Relaxed structures: Ba3SrTa2O9

One point defect at a time was put into Ba3SrTa2O9: O vacancy (6-fold site); Ba vacancy (9-fold site); Ta vacancy. The perfect cell has 30 atoms. Its lattice was held, and the atoms relaxed.

Ba3SrTa2O9 (P-3m1), relaxed in LDA (GPAW):
{"group": "P-3m1", "cell": {"a": 5.876, "c": 7.474}, "sites": [["Ba", "1a", 0, 0, 0], ["Ba", "2d", "1/3", "2/3", 0.3119], ["O", "3e", 0, 0.5, 0], ["O", "6i", 0.177, 0.354, 0.7], ["Sr", "1b", 0, 0, 0.5], ["Ta", "2d", "1/3", "2/3", 0.836]]}

A neutral O vacancy (6-fold site) in Ba3SrTa2O9 (P-3m1), 30-atom cell, relaxed in LDA (GPAW):
{"group": "C2/m", "cell": {"a": 10.178, "b": 5.876, "c": 14.947, "beta": 90.0}, "sites": [["Ba", "2a", 0, 0, 0], ["Ba", "2c", 0, 0, 0.5], ["Ba", "4i", 0.1628, 0.5, 0.8486], ["Ba", "4i", 0.1708, 0.5, 0.3471], ["O", "2d", 0, 0.5, 0.5], ["O", "4e", 0.25, 0.25, 0], ["O", "4f", 0.25, 0.25, 0.5], ["O", "4i", 0.1769, 0, 0.3509], ["O", "4i", 0.1784, 0, 0.8471], ["O", "8j", 0.0749, 0.271, 0.1427], ["O", "8j", 0.0881, 0.2636, 0.6501], ["Sr", "4i", 0.0037, 0, 0.2489], ["Ta", "4i", 0.1654, 0.5, 0.5829], ["Ta", "4i", 0.1686, 0.5, 0.083]]}

A neutral Ta vacancy in Ba3SrTa2O9 (P-3m1), 30-atom cell, spin-polarized, relaxed in LDA (GPAW):
29
Lattice="-5.8765 0 0 2.9382 -5.0892 0 0 0 14.9473" pbc="T T T"
O -4.268 -2.464 0.059
O -1.608 -2.464 0.059
O -2.938 -0.16 0.059
Ba -2.938 -1.696 2.206
O -1.061 -4.005 2.561
O 1.061 -4.005 2.561
O 0 -2.168 2.561
Sr 0 0 3.662
Ba 0 -3.393 5.068
O -2.938 -3.298 5.139
O -4.325 -0.896 5.139
O -1.551 -0.896 5.139
Ta -2.938 -1.696 6.158
O -4.393 -2.536 7.389
O -1.484 -2.536 7.389
O -2.938 -0.017 7.389
Ba 0 0 7.392
Ta 0 -3.393 8.631
O -1.398 -4.2 9.596
O 1.398 -4.2 9.596
O 0 -1.779 9.596
Ba -2.938 -1.696 9.664
Sr 0 0 11.148
O -2.938 -3.345 12.742
O -4.366 -0.872 12.742
O -1.511 -0.872 12.742
Ba 0 -3.393 13.067
Ta -2.938 -1.696 13.709
Ba 0 0 14.879
